Relaxed structures: Mn2CoAl

A uniaxial stress strained Mn2CoAl along [001]. Positive strain is tensile. The atoms and the rest of the lattice relaxed, so that the only stress is the imposed one.

Mn2CoAl (F-43m), spin-polarized, relaxed in HSE06 (VASP):
{"group": "F-43m", "cell": {"a": 5.958}, "sites": [["Al", "4d", 0.25, 0.25, 0.75], ["Co", "4b", 0, 0, 0.5], ["Mn", "4a", 0, 0, 0], ["Mn", "4c", 0.25, 0.25, 0.25]]}

Mn2CoAl (F-43m), -1% uniaxial strain along [001], spin-polarized, relaxed in r2SCAN (our DFT code):
{"group": "I-4m2", "cell": {"a": 4.196, "c": 5.847}, "sites": [["Al", "2c", 0, 0.5, 0.25], ["Co", "2b", 0, 0, 0.5], ["Mn", "2a", 0, 0, 0], ["Mn", "2d", 0, 0.5, 0.75]]}

Mn2CoAl (F-43m), -1% uniaxial strain along [001], spin-polarized, relaxed in PBEsol (our DFT code) (doubtful):
{"group": "I-4m2", "cell": {"a": 4.005, "c": 5.589}, "sites": [["Al", "2c", 0, 0.5, 0.25], ["Co", "2b", 0, 0, 0.5], ["Mn", "2a", 0, 0, 0], ["Mn", "2d", 0, 0.5, 0.75]]}

Mn2CoAl (F-43m), -1% uniaxial strain along [001], spin-polarized, relaxed in HSE06 (VASP):
{"group": "I-4m2", "cell": {"a": 4.228, "c": 5.899}, "sites": [["Al", "2c", 0, 0.5, 0.25], ["Co", "2b", 0, 0, 0.5], ["Mn", "2a", 0, 0, 0], ["Mn", "2d", 0, 0.5, 0.75]]}

Mn2CoAl (F-43m), -0.5% uniaxial strain along [001], spin-polarized, relaxed in r2SCAN (our DFT code):
{"group": "I-4m2", "cell": {"a": 4.186, "c": 5.877}, "sites": [["Al", "2c", 0, 0.5, 0.25], ["Co", "2b", 0, 0, 0.5], ["Mn", "2a", 0, 0, 0], ["Mn", "2d", 0, 0.5, 0.75]]}

Mn2CoAl (F-43m), -0.5% uniaxial strain along [001], spin-polarized, relaxed in PBEsol (our DFT code) (doubtful):
{"group": "I-4m2", "cell": {"a": 3.998, "c": 5.617}, "sites": [["Al", "2c", 0, 0.5, 0.25], ["Co", "2b", 0, 0, 0.5], ["Mn", "2a", 0, 0, 0], ["Mn", "2d", 0, 0.5, 0.75]]}

Mn2CoAl (F-43m), -0.5% uniaxial strain along [001], spin-polarized, relaxed in HSE06 (VASP):
{"group": "I-4m2", "cell": {"a": 4.221, "c": 5.929}, "sites": [["Al", "2c", 0, 0.5, 0.25], ["Co", "2b", 0, 0, 0.5], ["Mn", "2a", 0, 0, 0], ["Mn", "2d", 0, 0.5, 0.75]]}

Mn2CoAl (F-43m), +0.5% uniaxial strain along [001], spin-polarized, relaxed in r2SCAN (our DFT code):
{"group": "I-4m2", "cell": {"a": 4.167, "c": 5.936}, "sites": [["Al", "2d", 0, 0.5, 0.75], ["Co", "2b", 0, 0, 0.5], ["Mn", "2a", 0, 0, 0], ["Mn", "2c", 0, 0.5, 0.25]]}

Mn2CoAl (F-43m), +0.5% uniaxial strain along [001], spin-polarized, relaxed in PBEsol (our DFT code) (doubtful):
{"group": "I-4m2", "cell": {"a": 3.985, "c": 5.674}, "sites": [["Al", "2d", 0, 0.5, 0.75], ["Co", "2b", 0, 0, 0.5], ["Mn", "2a", 0, 0, 0], ["Mn", "2c", 0, 0.5, 0.25]]}

Mn2CoAl (F-43m), +0.5% uniaxial strain along [001], spin-polarized, relaxed in HSE06 (VASP):
{"group": "I-4m2", "cell": {"a": 4.205, "c": 5.988}, "sites": [["Al", "2d", 0, 0.5, 0.75], ["Co", "2b", 0, 0, 0.5], ["Mn", "2a", 0, 0, 0], ["Mn", "2c", 0, 0.5, 0.25]]}

Mn2CoAl (F-43m), +1% uniaxial strain along [001], spin-polarized, relaxed in r2SCAN (our DFT code):
{"group": "I-4m2", "cell": {"a": 4.158, "c": 5.965}, "sites": [["Al", "2d", 0, 0.5, 0.75], ["Co", "2b", 0, 0, 0.5], ["Mn", "2a", 0, 0, 0], ["Mn", "2c", 0, 0.5, 0.25]]}

Mn2CoAl (F-43m), +1% uniaxial strain along [001], spin-polarized, relaxed in PBEsol (our DFT code) (doubtful):
{"group": "I-4m2", "cell": {"a": 3.979, "c": 5.702}, "sites": [["Al", "2d", 0, 0.5, 0.75], ["Co", "2b", 0, 0, 0.5], ["Mn", "2a", 0, 0, 0], ["Mn", "2c", 0, 0.5, 0.25]]}

Mn2CoAl (F-43m), +1% uniaxial strain along [001], spin-polarized, relaxed in HSE06 (VASP):
{"group": "I-4m2", "cell": {"a": 4.198, "c": 6.018}, "sites": [["Al", "2d", 0, 0.5, 0.75], ["Co", "2b", 0, 0, 0.5], ["Mn", "2a", 0, 0, 0], ["Mn", "2c", 0, 0.5, 0.25]]}

Mn2CoAl (F-43m), +1% uniaxial strain along [001], other dimensions held, spin-polarized, relaxed in r2SCAN (our DFT code):
{"group": "I-4m2", "cell": {"a": 4.176, "c": 5.965}, "sites": [["Al", "2d", 0, 0.5, 0.75], ["Co", "2b", 0, 0, 0.5], ["Mn", "2a", 0, 0, 0], ["Mn", "2c", 0, 0.5, 0.25]]}

Mn2CoAl (F-43m), +1% uniaxial strain along [001], other dimensions held, spin-polarized, relaxed in PBEsol (our DFT code) (doubtful):
{"group": "I-4m2", "cell": {"a": 3.992, "c": 5.702}, "sites": [["Al", "2d", 0, 0.5, 0.75], ["Co", "2b", 0, 0, 0.5], ["Mn", "2a", 0, 0, 0], ["Mn", "2c", 0, 0.5, 0.25]]}

Mn2CoAl (F-43m), +1% uniaxial strain along [001], other dimensions held, spin-polarized, relaxed in HSE06 (VASP):
{"group": "I-4m2", "cell": {"a": 4.213, "c": 6.018}, "sites": [["Al", "2d", 0, 0.5, 0.75], ["Co", "2b", 0, 0, 0.5], ["Mn", "2a", 0, 0, 0], ["Mn", "2c", 0, 0.5, 0.25]]}
